Relaxed structures: La2CoO4

One point defect at a time was put into La2CoO4: O vacancy (6-fold site); Co vacancy. The perfect cell has 28 atoms. Its lattice was held, and the atoms relaxed.

A neutral Co vacancy in La2CoO4 (Cmce), 28-atom cell, spin-polarized, relaxed in r2SCAN:
27
Lattice="2.6977 -6.3821 0 5.3954 0 5.5402 -5.3954 0 5.5402" pbc="T T T"
Co 0 0 0
O 1.38 -6.222 1.347
O 2.672 -2.448 2.483
La 0.121 -1.827 2.729
La 2.82 -4.713 2.844
Co -2.698 0 2.77
O -0.012 -4.179 3.069
O -1.307 -0.174 4.182
O 4.098 -0.099 4.242
O 1.307 -0.134 4.252
O -2.697 -4.078 5.215
O 2.705 -4.083 5.287
La 5.405 -4.627 5.385
La -0.013 -4.628 5.509
Co 0 0 5.54
La 2.71 -1.754 5.572
La -2.707 -1.755 5.696
O -0.007 -2.299 5.793
O 5.394 -2.304 5.866
O -1.4 -6.283 6.838
O 1.39 -6.249 6.829
O 4.005 -6.208 6.898
O 2.71 -2.203 8.012
La -0.122 -1.669 8.237
La 2.577 -4.555 8.352
O 0.026 -3.934 8.597
O 1.318 -0.16 9.734

A neutral Co vacancy in La2CoO4 (Cmce), 28-atom cell, spin-polarized, relaxed in PBEsol (doubtful):
27
Lattice="2.6503 -6.3387 0 5.3005 0 5.3799 -5.3005 0 5.3799" pbc="T T T"
Co 0 0 0
O 1.312 -6.197 1.311
O 2.627 -2.42 2.52
La 2.746 -4.708 2.7
La 0.105 -1.767 2.701
Co -2.65 0 2.69
O -0.009 -4.111 2.964
O -1.305 -0.195 4.036
O 1.336 -0.063 4.096
O 3.983 -0.007 4.076
La 5.3 -4.629 5.203
O -2.605 -4.278 5.285
O 2.61 -4.278 5.278
La -0.007 -4.633 5.386
La 2.658 -1.705 5.373
Co 0 0 5.38
O 0.04 -2.061 5.481
O 5.256 -2.061 5.475
La -2.65 -1.709 5.557
O -1.333 -6.332 6.684
O 1.314 -6.276 6.663
O 3.955 -6.144 6.724
O 2.66 -2.228 7.795
La 2.546 -4.571 8.058
La -0.096 -1.631 8.059
O 0.024 -3.919 8.24
O 1.338 -0.142 9.449
